Relaxed structures: InGaAlN3

In InGaAlN3, every In atom was replaced by Sc or Y. Each began in the structure of InGaAlN3, and the atoms and the lattice relaxed within its symmetry.

InGaAlN3 (Imm2), unstable to distortion according to a learned potential, relaxed in PBE (Quantum ESPRESSO):
{"group": "Imm2", "cell": {"a": 3.07, "b": 4.406, "c": 9.33}, "sites": [["Al", "2b", 0, 0.5, 0.0021], ["Ga", "2b", 0, 0.5, 0.6604], ["In", "2b", 0, 0.5, 0.3303], ["N", "2a", 0, 0, 0.0151], ["N", "2a", 0, 0, 0.3443], ["N", "2a", 0, 0, 0.6477]]}

InGaAlN3 (Imm2), unstable to distortion according to a learned potential, relaxed in revPBE (GPAW):
{"group": "Imm2", "cell": {"a": 3.085, "b": 4.426, "c": 9.354}, "sites": [["Al", "2b", 0, 0.5, 0.003], ["Ga", "2b", 0, 0.5, 0.6628], ["In", "2b", 0, 0.5, 0.3313], ["N", "2a", 0, 0, 0.0131], ["N", "2a", 0, 0, 0.3419], ["N", "2a", 0, 0, 0.6479]]}

InGaAlN3 (Imm2), unstable to distortion according to a learned potential, relaxed in revTPSS (VASP):
{"group": "Imm2", "cell": {"a": 3.045, "b": 4.396, "c": 9.251}, "sites": [["Al", "2b", 0, 0.5, 0.0023], ["Ga", "2b", 0, 0.5, 0.6621], ["In", "2b", 0, 0.5, 0.3307], ["N", "2a", 0, 0, 0.0153], ["N", "2a", 0, 0, 0.3426], ["N", "2a", 0, 0, 0.6469]]}

ScGaAlN3 (Imm2), relaxed in revPBE (GPAW):
{"group": "Imm2", "cell": {"a": 3.045, "b": 4.398, "c": 9.089}, "sites": [["Al", "2b", 0, 0.5, 0.001], ["Ga", "2b", 0, 0.5, 0.6651], ["N", "2a", 0, 0, 0.0063], ["N", "2a", 0, 0, 0.3419], ["N", "2a", 0, 0, 0.6537], ["Sc", "2b", 0, 0.5, 0.3319]]}

YGaAlN3 (Imm2), unstable to distortion according to a learned potential, relaxed in revPBE (GPAW):
{"group": "Imm2", "cell": {"a": 3.123, "b": 4.646, "c": 9.369}, "sites": [["Al", "2b", 0, 0.5, 0.0015], ["Ga", "2b", 0, 0.5, 0.662], ["N", "2a", 0, 0, 0.017], ["N", "2a", 0, 0, 0.345], ["N", "2a", 0, 0, 0.6444], ["Y", "2b", 0, 0.5, 0.3301]]}

YGaAlN3 (Imm2), unstable to distortion according to a learned potential, relaxed in revTPSS (VASP):
{"group": "Imm2", "cell": {"a": 3.089, "b": 4.614, "c": 9.289}, "sites": [["Al", "2b", 0, 0.5, 0.0009], ["Ga", "2b", 0, 0.5, 0.6611], ["N", "2a", 0, 0, 0.0195], ["N", "2a", 0, 0, 0.346], ["N", "2a", 0, 0, 0.6433], ["Y", "2b", 0, 0.5, 0.3293]]}

YGaAlN3 (Imm2), held on the lattice of InGaAlN3, relaxed in PBE (Quantum ESPRESSO):
{"group": "Imm2", "cell": {"a": 3.07, "b": 4.406, "c": 9.33}, "sites": [["Al", "2b", 0, 0.5, 0.0003], ["Ga", "2b", 0, 0.5, 0.6572], ["N", "2a", 0, 0, 0.0188], ["N", "2a", 0, 0, 0.3527], ["N", "2a", 0, 0, 0.6445], ["Y", "2b", 0, 0.5, 0.3266]]}

YGaAlN3 (Imm2), held on the lattice of InGaAlN3, relaxed in revPBE (GPAW):
{"group": "Imm2", "cell": {"a": 3.085, "b": 4.426, "c": 9.353}, "sites": [["Al", "2b", 0, 0.5, 0.0011], ["Ga", "2b", 0, 0.5, 0.6604], ["N", "2a", 0, 0, 0.0165], ["N", "2a", 0, 0, 0.349], ["N", "2a", 0, 0, 0.6448], ["Y", "2b", 0, 0.5, 0.3282]]}
